Relaxed structures: WMoS2Se2

Biaxial strain was applied to WMoS2Se2 in the (100) plane. Positive strain is tensile. Indices refer to the conventional cell of the ordered crystal (Cm). The atoms and the rest of the lattice relaxed, so that the only stress is the imposed one.

WMoS2Se2 (Cm), relaxed in r2SCAN+D3(BJ) (VASP):
{"group": "Cm", "cell": {"a": 12.88, "b": 3.236, "c": 11.202, "beta": 98.42}, "sites": [["Mo", "2a", 0.0023, 0.5, 0.7526], ["Mo", "2a", 0.4978, 0.5, 0.4961], ["S", "2a", 0.1168, 0.5, 0.4333], ["S", "2a", 0.1213, 0, 0.1905], ["S", "2a", 0.3785, 0.5, 0.1441], ["S", "2a", 0.384, 0, 0.9004], ["Se", "2a", 0.1315, 0, 0.6852], ["Se", "2a", 0.1366, 0.5, 0.9426], ["Se", "2a", 0.3639, 0, 0.3906], ["Se", "2a", 0.37, 0.5, 0.6471], ["W", "2a", 0.0029, 0, 0.0037], ["W", "2a", 0.4985, 0, 0.2478]]}

WMoS2Se2 (Cm), -1.5% biaxial strain in the (100) plane, relaxed in r2SCAN+D3(BJ) (VASP):
{"group": "Cm", "cell": {"a": 12.986, "b": 3.188, "c": 11.034, "beta": 98.24}, "sites": [["Mo", "2a", 0.0024, 0.5, 0.7524], ["Mo", "2a", 0.4976, 0.5, 0.4965], ["S", "2a", 0.1169, 0.5, 0.4338], ["S", "2a", 0.1214, 0, 0.1907], ["S", "2a", 0.3783, 0.5, 0.1437], ["S", "2a", 0.3839, 0, 0.8999], ["Se", "2a", 0.1319, 0, 0.6851], ["Se", "2a", 0.137, 0.5, 0.9424], ["Se", "2a", 0.3635, 0, 0.3908], ["Se", "2a", 0.3697, 0.5, 0.6474], ["W", "2a", 0.003, 0, 0.0033], ["W", "2a", 0.4984, 0, 0.248]]}

WMoS2Se2 (Cm), -1.5% biaxial strain in the (100) plane, relaxed in PBE+D3(BJ) (VASP):
{"group": "Cm", "cell": {"a": 12.674, "b": 3.17, "c": 10.972, "beta": 98.45}, "sites": [["Mo", "2a", 0.0021, 0.5, 0.7522], ["Mo", "2a", 0.4981, 0.5, 0.4969], ["S", "2a", 0.1213, 0.5, 0.4351], ["S", "2a", 0.1256, 0, 0.1911], ["S", "2a", 0.3742, 0.5, 0.1433], ["S", "2a", 0.3793, 0, 0.8986], ["Se", "2a", 0.1364, 0, 0.6865], ["Se", "2a", 0.1415, 0.5, 0.9428], ["Se", "2a", 0.3591, 0, 0.3904], ["Se", "2a", 0.365, 0.5, 0.6459], ["W", "2a", 0.0026, 0, 0.0029], ["W", "2a", 0.4987, 0, 0.2482]]}

WMoS2Se2 (Cm), -0.75% biaxial strain in the (100) plane, relaxed in r2SCAN+D3(BJ) (VASP):
{"group": "Cm", "cell": {"a": 12.934, "b": 3.212, "c": 11.118, "beta": 98.33}, "sites": [["Mo", "2a", 0.0024, 0.5, 0.7525], ["Mo", "2a", 0.4977, 0.5, 0.4963], ["S", "2a", 0.1168, 0.5, 0.4336], ["S", "2a", 0.1213, 0, 0.1906], ["S", "2a", 0.3784, 0.5, 0.1439], ["S", "2a", 0.384, 0, 0.9002], ["Se", "2a", 0.1317, 0, 0.6851], ["Se", "2a", 0.1368, 0.5, 0.9425], ["Se", "2a", 0.3637, 0, 0.3907], ["Se", "2a", 0.3698, 0.5, 0.6472], ["W", "2a", 0.003, 0, 0.0035], ["W", "2a", 0.4984, 0, 0.2479]]}

WMoS2Se2 (Cm), -0.75% biaxial strain in the (100) plane, relaxed in PBE+D3(BJ) (VASP):
{"group": "Cm", "cell": {"a": 12.623, "b": 3.195, "c": 11.056, "beta": 98.56}, "sites": [["Mo", "2a", 0.002, 0.5, 0.7523], ["Mo", "2a", 0.4982, 0.5, 0.4967], ["S", "2a", 0.1213, 0.5, 0.4349], ["S", "2a", 0.1256, 0, 0.191], ["S", "2a", 0.3743, 0.5, 0.1435], ["S", "2a", 0.3794, 0, 0.8988], ["Se", "2a", 0.1362, 0, 0.6866], ["Se", "2a", 0.1413, 0.5, 0.9429], ["Se", "2a", 0.3593, 0, 0.3903], ["Se", "2a", 0.3652, 0.5, 0.6457], ["W", "2a", 0.0026, 0, 0.0031], ["W", "2a", 0.4988, 0, 0.2481]]}

WMoS2Se2 (Cm), +0.75% biaxial strain in the (100) plane, relaxed in r2SCAN+D3(BJ) (VASP):
{"group": "Cm", "cell": {"a": 12.828, "b": 3.26, "c": 11.286, "beta": 98.52}, "sites": [["Mo", "2a", 0.0022, 0.5, 0.7527], ["Mo", "2a", 0.4979, 0.5, 0.4959], ["S", "2a", 0.1168, 0.5, 0.4331], ["S", "2a", 0.1213, 0, 0.1903], ["S", "2a", 0.3785, 0.5, 0.1443], ["S", "2a", 0.3841, 0, 0.9006], ["Se", "2a", 0.1313, 0, 0.6853], ["Se", "2a", 0.1364, 0.5, 0.9428], ["Se", "2a", 0.364, 0, 0.3905], ["Se", "2a", 0.3701, 0.5, 0.6469], ["W", "2a", 0.0028, 0, 0.0039], ["W", "2a", 0.4986, 0, 0.2477]]}

WMoS2Se2 (Cm), +0.75% biaxial strain in the (100) plane, relaxed in PBE+D3(BJ) (VASP):
{"group": "Cm", "cell": {"a": 12.519, "b": 3.243, "c": 11.223, "beta": 98.73}, "sites": [["Mo", "2a", 0.0018, 0.5, 0.7525], ["Mo", "2a", 0.4984, 0.5, 0.4963], ["S", "2a", 0.1212, 0.5, 0.4344], ["S", "2a", 0.1254, 0, 0.1907], ["S", "2a", 0.3745, 0.5, 0.144], ["S", "2a", 0.3796, 0, 0.8992], ["Se", "2a", 0.1358, 0, 0.6867], ["Se", "2a", 0.1408, 0.5, 0.9431], ["Se", "2a", 0.3597, 0, 0.3902], ["Se", "2a", 0.3655, 0.5, 0.6455], ["W", "2a", 0.0024, 0, 0.0035], ["W", "2a", 0.4989, 0, 0.2479]]}

WMoS2Se2 (Cm), +1.5% biaxial strain in the (100) plane, relaxed in r2SCAN+D3(BJ) (VASP):
{"group": "Cm", "cell": {"a": 12.776, "b": 3.285, "c": 11.37, "beta": 98.61}, "sites": [["Mo", "2a", 0.0021, 0.5, 0.7528], ["Mo", "2a", 0.498, 0.5, 0.4957], ["S", "2a", 0.1168, 0.5, 0.4328], ["S", "2a", 0.1212, 0, 0.1902], ["S", "2a", 0.3786, 0.5, 0.1445], ["S", "2a", 0.3841, 0, 0.9008], ["Se", "2a", 0.1312, 0, 0.6854], ["Se", "2a", 0.1362, 0.5, 0.9429], ["Se", "2a", 0.3642, 0, 0.3903], ["Se", "2a", 0.3702, 0.5, 0.6468], ["W", "2a", 0.0027, 0, 0.0041], ["W", "2a", 0.4987, 0, 0.2476]]}

WMoS2Se2 (Cm), +1.5% biaxial strain in the (100) plane, relaxed in PBE+D3(BJ) (VASP):
{"group": "Cm", "cell": {"a": 12.468, "b": 3.267, "c": 11.306, "beta": 98.81}, "sites": [["Mo", "2a", 0.0017, 0.5, 0.7527], ["Mo", "2a", 0.4985, 0.5, 0.4961], ["S", "2a", 0.1211, 0.5, 0.4341], ["S", "2a", 0.1254, 0, 0.1905], ["S", "2a", 0.3746, 0.5, 0.1442], ["S", "2a", 0.3797, 0, 0.8995], ["Se", "2a", 0.1356, 0, 0.6868], ["Se", "2a", 0.1406, 0.5, 0.9432], ["Se", "2a", 0.3599, 0, 0.3901], ["Se", "2a", 0.3656, 0.5, 0.6454], ["W", "2a", 0.0023, 0, 0.0037], ["W", "2a", 0.499, 0, 0.2478]]}

WMoS2Se2 (Cm), +1.5% biaxial strain in the (100) plane, other dimensions held, relaxed in r2SCAN+D3(BJ) (VASP):
{"group": "Cm", "cell": {"a": 12.885, "b": 3.285, "c": 11.37, "beta": 98.55}, "sites": [["Mo", "2a", 0.0022, 0.5, 0.7528], ["Mo", "2a", 0.4978, 0.5, 0.4957], ["S", "2a", 0.1157, 0.5, 0.4327], ["S", "2a", 0.1202, 0, 0.1902], ["S", "2a", 0.3796, 0.5, 0.1444], ["S", "2a", 0.3852, 0, 0.901], ["Se", "2a", 0.1302, 0, 0.6851], ["Se", "2a", 0.1353, 0.5, 0.9428], ["Se", "2a", 0.3651, 0, 0.3904], ["Se", "2a", 0.3713, 0.5, 0.6471], ["W", "2a", 0.0029, 0, 0.0042], ["W", "2a", 0.4985, 0, 0.2476]]}

WMoS2Se2 (Cm), +1.5% biaxial strain in the (100) plane, other dimensions held, relaxed in PBE+D3(BJ) (VASP):
{"group": "Cm", "cell": {"a": 12.575, "b": 3.267, "c": 11.306, "beta": 98.77}, "sites": [["Mo", "2a", 0.0019, 0.5, 0.7526], ["Mo", "2a", 0.4983, 0.5, 0.4961], ["S", "2a", 0.12, 0.5, 0.434], ["S", "2a", 0.1243, 0, 0.1906], ["S", "2a", 0.3756, 0.5, 0.1441], ["S", "2a", 0.3808, 0, 0.8996], ["Se", "2a", 0.1346, 0, 0.6865], ["Se", "2a", 0.1397, 0.5, 0.9431], ["Se", "2a", 0.3608, 0, 0.3901], ["Se", "2a", 0.3667, 0.5, 0.6457], ["W", "2a", 0.0025, 0, 0.0037], ["W", "2a", 0.4988, 0, 0.2478]]}
